BaAu2Se2 (I4/mmm)

This crystal was modelled from BaCu2Se2 (I4/mmm) by replacing Cu by Au.

How was it computed?
PBE: plane-wave DFT (GPAW), gave the structure
PET-OMAD-S: machine-learned potential, relaxed for itself
r2SCAN: meta-GGA DFT (VASP), relaxed for itself

Computing times, on virtual CPUs of a shared server
Method | k-points | One run
PBE (GPAW) | 9×9×9 | 2.2 min on 4 CPUs
r2SCAN (VASP) | 9×9×9 | not given
PET-OMAD-S | n/a | under 1 s on 1 CPU
One run is the wall time to compute the 5-atom cell from scratch, at fixed geometry with those k-points, plus any analysis of its bands, orbitals and charges, which differs between methods.

A machine-learned potential finds that this structure, once disturbed, distorts and gains at least 175 meV per atom. The density of states is a broadened average over interpolated bands, and can be 20% or more from the value at the Fermi level itself. The orbitals' densities at the program's own Fermi level add up to more than the PBE density of states. Two such values in three are over 10% too low, and some by half.

Where are the atoms?
The crystal is tetragonal (I4/mmm). Its primitive cell in POSCAR format:
BaAu2Se2
1.0
-4.2537 0 0
0 4.2537 0
2.1268 -2.1268 -6.9476
Au Se Ba
2 2 1
Direct
0.75 0.25 0.5
0.25 0.75 0.5
0.3837 0.3837 0.7675
0.6163 0.6163 0.2325
0 0 0

What does the calculation predict?
Formation energy (eV/atom): PBE gives −0.666, PET-OMAD-S gives −0.657, r2SCAN gives −0.759
Volume per atom (Å³): PBE gives 25.14, PET-OMAD-S gives 23.40, r2SCAN gives 24.75
Bulk modulus (GPa): PET-OMAD-S gives 66
Density of states at E_F (states/eV per atom): PBE gives 0.04
Highest phonon at Γ (cm⁻¹): PET-OMAD-S gives 156

It has no band gap in PBE, and the states at the Fermi level are mainly Se p and Au d.

What is known of its stability?
At 0 K, local-orbital PBE+D3 in the program CP2K finds it unstable, with imaginary vibration at the zone centre (down to 64i cm⁻¹).